Computed properties of AlBNAs (Cm)

The starting structure is that of BN (R3m), with half of the B replaced by Al and half of the N replaced by As in one ordered arrangement.

How was it computed?
PBEsol: plane-wave DFT (VASP), gave the structure
PET-MAD-S 1.6: machine-learned potential, relaxed for itself

Computing times, on virtual CPUs of a shared Intel Xeon server
Method | k-points | One run
PBEsol (VASP) | 14×14×7 | 2.6 min on 1 CPU
r2SCAN (VASP) | 14×14×7 | 9.8 min on 1 CPU
PET-MAD-S 1.6 | n/a | under 1 s on 1 CPU
One run is the wall time to compute the 4-atom cell from scratch, at fixed geometry with those k-points, plus any analysis of its bands, orbitals and charges, which differs between methods.

The Fermi velocity is from interpolated bands, which at times puts it 10 to 20% too low. The density of states is a broadened average over interpolated bands, and can be 20% or more from the value at the Fermi level itself.

Where are the atoms?
The crystal is monoclinic (Cm). Its primitive cell in extended XYZ format, in Å:
4
Lattice="4.907 -1.2946 -0.3717 4.907 1.2946 -0.3717 -1.7697 0 5.3644" pbc="T T T"
B 9.626 0 -0.566
N 4.789 0 0.441
Al 5.018 0 2.335
As 7.624 0 2.709

What does the calculation predict?
Property | PBEsol | PET-MAD-S 1.6
Formation energy (eV/atom) | −0.362 | −0.420
Volume per atom (Å³) | 16.61 | 16.21
Bulk modulus (GPa) | n/a | 88
Density of states at E_F (states/eV per atom) | 0.21 | n/a
Mean Fermi velocity (10⁵ m/s) | 9.0 | n/a

It has no band gap in PBEsol.

What is known of its stability?
At 0 K, PET-MAD-S 1.6 finds it unstable, with imaginary vibration in a supercell of 32 atoms (down to 40i cm⁻¹).